Relaxed structures: LiZn

Films of LiZn with (110) faces were cut to different thicknesses. Each has the bulk's composition, and bare surfaces. The in-plane lattice was held at the bulk's, and all atoms relaxed.

The (110) surface of LiZn (Pm-3m), 4.3 Å film, relaxed in PBEsol (GPAW):
4
Lattice="3.0393 0 0 0 4.2982 0 0 0 15.1469" pbc="T T F"
Li 0 2.149 5.938
Zn 1.52 0 6.925
Zn 1.52 2.149 8.222
Li 0 0 9.209

The (110) surface of LiZn (Pm-3m), 8.6 Å film, relaxed in PBEsol (GPAW):
8
Lattice="3.0393 0 0 0 4.2982 0 0 0 19.4408" pbc="T T F"
Li 0 2.149 5.889
Zn 1.52 0 6.727
Zn 1.52 2.149 8.111
Li 0 0 8.951
Li 0 2.149 10.489
Zn 1.52 0 11.33
Zn 1.52 2.149 12.714
Li 0 0 13.552

The (110) surface of LiZn (Pm-3m), 12.9 Å film, relaxed in PBEsol (GPAW):
12
Lattice="3.0393 0 0 0 4.2982 0 0 0 23.7346" pbc="T T F"
Li 0 2.149 5.703
Zn 1.52 0 6.544
Zn 1.52 2.149 7.958
Li 0 0 8.763
Li 0 2.149 10.381
Zn 1.52 0 11.128
Zn 1.52 2.149 12.607
Li 0 0 13.354
Li 0 2.149 14.972
Zn 1.52 0 15.777
Zn 1.52 2.149 17.19
Li 0 0 18.031

The (110) surface of LiZn (Pm-3m), 17.2 Å film, relaxed in PBEsol (GPAW):
16
Lattice="3.0393 0 0 0 4.2982 0 0 0 28.0284" pbc="T T F"
Li 0 2.149 5.722
Zn 1.52 0 6.525
Zn 1.52 2.149 7.972
Li 0 0 8.709
Li 0 2.149 10.368
Zn 1.52 0 10.987
Zn 1.52 2.149 12.588
Li 0 0 13.133
Li 0 2.149 14.895
Zn 1.52 0 15.44
Zn 1.52 2.149 17.041
Li 0 0 17.66
Li 0 2.149 19.319
Zn 1.52 0 20.056
Zn 1.52 2.149 21.504
Li 0 0 22.306
